Relaxed structures: MnCo7

A uniaxial stress strained MnCo7 along [100]. Positive strain is tensile. Indices refer to the conventional cell of the ordered crystal (Cmm2). On the hexagonal axes of the simpler crystal in which Mn and Co aren't told apart, [100] is of the type <11-20>. The atoms and the rest of the lattice relaxed, so that the only stress is the imposed one.

MnCo7 (Cmm2), +1% uniaxial strain along [100], spin-polarized, relaxed in PBE (VASP):
{"group": "Cmm2", "cell": {"a": 5.017, "b": 8.189, "c": 4.318}, "sites": [["Co", "2b", 0, 0.5, 0.1678], ["Co", "4c", 0.25, 0.25, 0.3374], ["Co", "4d", 0.2487, 0, 0.6647], ["Co", "4e", 0, 0.2577, 0.833], ["Mn", "2a", 0, 0, 0.1619]]}

MnCo7 (Cmm2), +2% uniaxial strain along [100], spin-polarized, relaxed in PBE (VASP):
{"group": "Cmm2", "cell": {"a": 5.066, "b": 8.171, "c": 4.296}, "sites": [["Co", "2b", 0, 0.5, 0.1703], ["Co", "4c", 0.25, 0.25, 0.3339], ["Co", "4d", 0.2488, 0, 0.6678], ["Co", "4e", 0, 0.257, 0.8297], ["Mn", "2a", 0, 0, 0.1669]]}

MnCo7 (Cmm2), +3% uniaxial strain along [100], spin-polarized, relaxed in PBE (VASP):
{"group": "Cmm2", "cell": {"a": 5.116, "b": 8.15, "c": 4.268}, "sites": [["Co", "2b", 0, 0.5, 0.174], ["Co", "4c", 0.25, 0.25, 0.3282], ["Co", "4d", 0.2493, 0, 0.673], ["Co", "4e", 0, 0.2557, 0.8245], ["Mn", "2a", 0, 0, 0.1746]]}

MnCo7 (Cmm2), +3% uniaxial strain along [100], other dimensions held, spin-polarized, relaxed in PBE (VASP):
{"group": "Cmm2", "cell": {"a": 5.116, "b": 8.204, "c": 4.34}, "sites": [["Co", "2b", 0, 0.5, 0.1707], ["Co", "4c", 0.25, 0.25, 0.3355], ["Co", "4d", 0.2493, 0, 0.6667], ["Co", "4e", 0, 0.2578, 0.8302], ["Mn", "2a", 0, 0, 0.1646]]}
